Relaxed structures: Zn2InSb2

The crystal structure of Zn2InSb2 was changed from P-3m1 to Fmm2 or I4/mmm. The composition was held, and the atoms and the lattice relaxed within each structure's symmetry.

Zn2InSb2 (P-3m1), relaxed in PBEsol:
{"group": "P-3m1", "cell": {"a": 4.321, "c": 7.514}, "sites": [["In", "1a", 0, 0, 0], ["Sb", "2d", "1/3", "2/3", 0.7546], ["Zn", "2d", "1/3", "2/3", 0.3909]]}

Zn2InSb2 (P-3m1), relaxed in r2SCAN+SOC:
{"group": "P-3m1", "cell": {"a": 4.366, "c": 7.583}, "sites": [["In", "1a", 0, 0, 0], ["Sb", "2d", "1/3", "2/3", 0.7509], ["Zn", "2d", "1/3", "2/3", 0.3875]]}

Zn2InSb2 (Fmm2), relaxed in PBEsol:
{"group": "Fmm2", "cell": {"a": 10.736, "b": 12.401, "c": 7.463}, "sites": [["In", "8b", 0.25, 0.25, 0.115], ["Sb", "8c", 0, 0.1623, 0.3543], ["Sb", "8d", 0.155, 0, 0.862], ["Zn", "8c", 0, 0.1468, 0.0017], ["Zn", "8d", 0.1251, 0, 0.5175]]}

Zn2InSb2 (Fmm2), relaxed in r2SCAN+SOC:
{"group": "Fmm2", "cell": {"a": 10.861, "b": 12.62, "c": 7.506}, "sites": [["In", "8b", 0.25, 0.25, 0.1133], ["Sb", "8c", 0, 0.161, 0.3569], ["Sb", "8d", 0.1501, 0, 0.8624], ["Zn", "8c", 0, 0.1494, 0.0026], ["Zn", "8d", 0.1273, 0, 0.5152]]}

Zn2InSb2 (I4/mmm), relaxed in PBEsol:
{"group": "I4/mmm", "cell": {"a": 3.949, "c": 15.194}, "sites": [["In", "2a", 0, 0, 0], ["Sb", "4e", 0, 0, 0.3743], ["Zn", "4d", 0, 0.5, 0.25]]}

Zn2InSb2 (I4/mmm), relaxed in r2SCAN+SOC:
{"group": "I4/mmm", "cell": {"a": 4.047, "c": 15.48}, "sites": [["In", "2a", 0, 0, 0], ["Sb", "4e", 0, 0, 0.368], ["Zn", "4d", 0, 0.5, 0.25]]}
